Ag3NbS2TeSe (Cm)

This crystal was built from Ag3NbS2Se2 (Cmm2) by replacing 50% of the Se by Te in an ordered pattern.

How was it computed?
Structure relaxed by r2SCAN in our DFT code. Also run on that structure: the hybrid HSE06 (VASP). Relaxed separately: PBEsol (our DFT code).

Computing times, on virtual CPUs of a shared AMD EPYC server
Method | k-points | One run
r2SCAN (our DFT code) | 4×4×4 | 57 s on 1 CPU
PBEsol (our DFT code) | 4×4×4 | 33 s on 1 CPU
r2SCAN (GPAW) | 4×4×4 | not given
HSE06 (VASP) | 2×2×2 | not given
M06-SX (VASP) | 2×2×2 | not given
One run is the wall time to compute the 8-atom cell from scratch, at fixed geometry with those k-points, plus any analysis of its bands, orbitals and charges, which differs between methods.

Spin-orbit coupling is left out of the properties listed below, though the crystal holds Te. The formation energy's elemental references include the S8 molecule.

Where are the atoms?
data_Ag3NbS2TeSe
_symmetry_space_group_name_H-M 'Cm'
_symmetry_Int_Tables_number 8
_cell_length_a 8.413
_cell_length_b 9.037
_cell_length_c 6.166
_cell_angle_alpha 90
_cell_angle_beta 93.01
_cell_angle_gamma 90
loop_
_atom_site_label
_atom_site_fract_x
_atom_site_fract_y
_atom_site_fract_z
S1 0.4909 0.2911 0.2748
Te1 0.2674 0 0.7584
Se1 0.7576 0 0.7135
Nb1 0.9955 0 0.4943
Ag1 0.0008 0 0.9952
Ag2 0.2485 0.2461 0.4951

What does the calculation predict?
Property | Method and value
Band gap (eV) | r2SCAN gives 1.50, HSE06 gives 2.09, PBEsol gives 1.28
Formation energy (eV/atom) | r2SCAN gives −0.505, PBEsol gives −0.397
Volume per atom (Å³) | r2SCAN gives 29.26, PBEsol gives 27.55
Mean static permittivity | r2SCAN gives 5.8, PBEsol gives 6.6
Bulk modulus (GPa) | PBEsol gives 28
Harmonic-mean hole mass (m_e) | r2SCAN gives 0.64, PBEsol gives 0.56

In r2SCAN the gap is indirect; the valence edge is mainly Te p, Se p and Ag d.

What is known of its stability?
At 0 K, r2SCAN finds no imaginary vibration at the zone centre. Its r2SCAN energy of mixing from Ag3NbS2Se2 and Ag3NbS2Te2 in the Cmm2 structure is −3 meV/atom.